Relaxed structures: TiRh2Al8

In TiRh2Al8, one Rh atom in 6 was replaced by Co or Ag. All runs used one cell of 33 atoms, in which the atoms and the lattice relaxed.

TiRh2Al8 (Immm), relaxed in HSE06:
{"group": "Immm", "cell": {"a": 3.9, "b": 7.541, "c": 11.416}, "sites": [["Al", "4h", 0, 0.1905, 0.5], ["Al", "4j", 0, 0.5, 0.3432], ["Al", "8l", 0, 0.275, 0.1593], ["Rh", "4i", 0, 0, 0.2992], ["Ti", "2a", 0, 0, 0]]}

Co substituting for Rh in TiRh2Al8 (Immm), 1 in 6, relaxed in r2SCAN:
{"group": "Imm2", "cell": {"a": 7.441, "b": 11.742, "c": 11.439}, "sites": [["Al", "2b", 0, 0.5, 0.1558], ["Al", "2b", 0, 0.5, 0.8448], ["Al", "4c", 0.191, 0, 0.5012], ["Al", "4c", 0.224, 0.5, 0.6603], ["Al", "4c", 0.2303, 0.5, 0.3369], ["Al", "4d", 0, 0.1641, 0.842], ["Al", "4d", 0, 0.1676, 0.1571], ["Al", "8e", 0.1933, 0.3345, 0.5], ["Al", "8e", 0.219, 0.1639, 0.6591], ["Al", "8e", 0.2237, 0.1674, 0.3412], ["Co", "2a", 0, 0, 0.7028], ["Rh", "2a", 0, 0, 0.3006], ["Rh", "4d", 0, 0.3332, 0.7006], ["Rh", "4d", 0, 0.3346, 0.2991], ["Ti", "2a", 0, 0, 0.0007], ["Ti", "4d", 0, 0.3328, 0]]}

Co substituting for Rh in TiRh2Al8 (Immm), 1 in 6, relaxed in PBEsol:
{"group": "Imm2", "cell": {"a": 7.398, "b": 11.769, "c": 11.412}, "sites": [["Al", "2b", 0, 0.5, 0.1545], ["Al", "2b", 0, 0.5, 0.846], ["Al", "4c", 0.1902, 0, 0.5011], ["Al", "4c", 0.2224, 0.5, 0.6596], ["Al", "4c", 0.2285, 0.5, 0.3378], ["Al", "4d", 0, 0.164, 0.8433], ["Al", "4d", 0, 0.1675, 0.1559], ["Al", "8e", 0.1924, 0.3345, 0.5001], ["Al", "8e", 0.2174, 0.1639, 0.6583], ["Al", "8e", 0.2221, 0.1674, 0.3419], ["Co", "2a", 0, 0, 0.7032], ["Rh", "2a", 0, 0, 0.2998], ["Rh", "4d", 0, 0.3331, 0.7015], ["Rh", "4d", 0, 0.3346, 0.2982], ["Ti", "2a", 0, 0, 0.0008], ["Ti", "4d", 0, 0.3327, 0]]}

Co substituting for Rh in TiRh2Al8 (Immm), 1 in 6, relaxed in HSE06:
{"group": "Imm2", "cell": {"a": 7.502, "b": 11.659, "c": 11.408}, "sites": [["Al", "2b", 0, 0.5, 0.1562], ["Al", "2b", 0, 0.5, 0.8443], ["Al", "4c", 0.1879, 0, 0.5011], ["Al", "4c", 0.2247, 0.5, 0.6602], ["Al", "4c", 0.231, 0.5, 0.3372], ["Al", "4d", 0, 0.1641, 0.8417], ["Al", "4d", 0, 0.1676, 0.1573], ["Al", "8e", 0.1902, 0.3345, 0.5], ["Al", "8e", 0.22, 0.1642, 0.6592], ["Al", "8e", 0.2246, 0.1674, 0.341], ["Co", "2a", 0, 0, 0.7038], ["Rh", "2a", 0, 0, 0.2999], ["Rh", "4d", 0, 0.3332, 0.701], ["Rh", "4d", 0, 0.3346, 0.2988], ["Ti", "2a", 0, 0, 0.0005], ["Ti", "4d", 0, 0.3329, 0]]}

Ag substituting for Rh in TiRh2Al8 (Immm), 1 in 6, relaxed in r2SCAN:
{"group": "Imm2", "cell": {"a": 7.516, "b": 11.842, "c": 11.482}, "sites": [["Ag", "2a", 0, 0, 0.6933], ["Al", "2b", 0, 0.5, 0.16], ["Al", "2b", 0, 0.5, 0.8391], ["Al", "4c", 0.2074, 0, 0.4952], ["Al", "4c", 0.2167, 0.5, 0.3471], ["Al", "4c", 0.2225, 0.5, 0.6577], ["Al", "4d", 0, 0.1648, 0.156], ["Al", "4d", 0, 0.1698, 0.8469], ["Al", "8e", 0.1942, 0.3311, 0.5006], ["Al", "8e", 0.2245, 0.1661, 0.3392], ["Al", "8e", 0.2313, 0.1701, 0.6608], ["Rh", "2a", 0, 0, 0.2998], ["Rh", "4d", 0, 0.3302, 0.6994], ["Rh", "4d", 0, 0.3324, 0.3007], ["Ti", "2a", 0, 0, 0.9989], ["Ti", "4d", 0, 0.3356, 0.0006]]}

Ag substituting for Rh in TiRh2Al8 (Immm), 1 in 6, relaxed in PBEsol:
{"group": "Imm2", "cell": {"a": 7.488, "b": 11.845, "c": 11.456}, "sites": [["Ag", "2a", 0, 0, 0.6945], ["Al", "2b", 0, 0.5, 0.1591], ["Al", "2b", 0, 0.5, 0.8401], ["Al", "4c", 0.2053, 0, 0.4953], ["Al", "4c", 0.2158, 0.5, 0.3477], ["Al", "4c", 0.2213, 0.5, 0.6571], ["Al", "4d", 0, 0.165, 0.1549], ["Al", "4d", 0, 0.1697, 0.8478], ["Al", "8e", 0.1926, 0.331, 0.5006], ["Al", "8e", 0.2233, 0.1662, 0.3396], ["Al", "8e", 0.23, 0.1699, 0.6602], ["Rh", "2a", 0, 0, 0.2989], ["Rh", "4d", 0, 0.3303, 0.7], ["Rh", "4d", 0, 0.3326, 0.3001], ["Ti", "2a", 0, 0, 0.999], ["Ti", "4d", 0, 0.3357, 0.0006]]}

Ag substituting for Rh in TiRh2Al8 (Immm), 1 in 6, relaxed in HSE06:
{"group": "Imm2", "cell": {"a": 7.53, "b": 11.832, "c": 11.449}, "sites": [["Ag", "2a", 0, 0, 0.6948], ["Al", "2b", 0, 0.5, 0.1598], ["Al", "2b", 0, 0.5, 0.839], ["Al", "4c", 0.2061, 0, 0.4951], ["Al", "4c", 0.215, 0.5, 0.3484], ["Al", "4c", 0.2216, 0.5, 0.6568], ["Al", "4d", 0, 0.1646, 0.1553], ["Al", "4d", 0, 0.1705, 0.8478], ["Al", "8e", 0.1923, 0.3306, 0.5006], ["Al", "8e", 0.224, 0.1659, 0.3394], ["Al", "8e", 0.2316, 0.1703, 0.6604], ["Rh", "2a", 0, 0, 0.2984], ["Rh", "4d", 0, 0.3298, 0.7003], ["Rh", "4d", 0, 0.3323, 0.2998], ["Ti", "2a", 0, 0, 0.9982], ["Ti", "4d", 0, 0.3359, 0.0007]]}
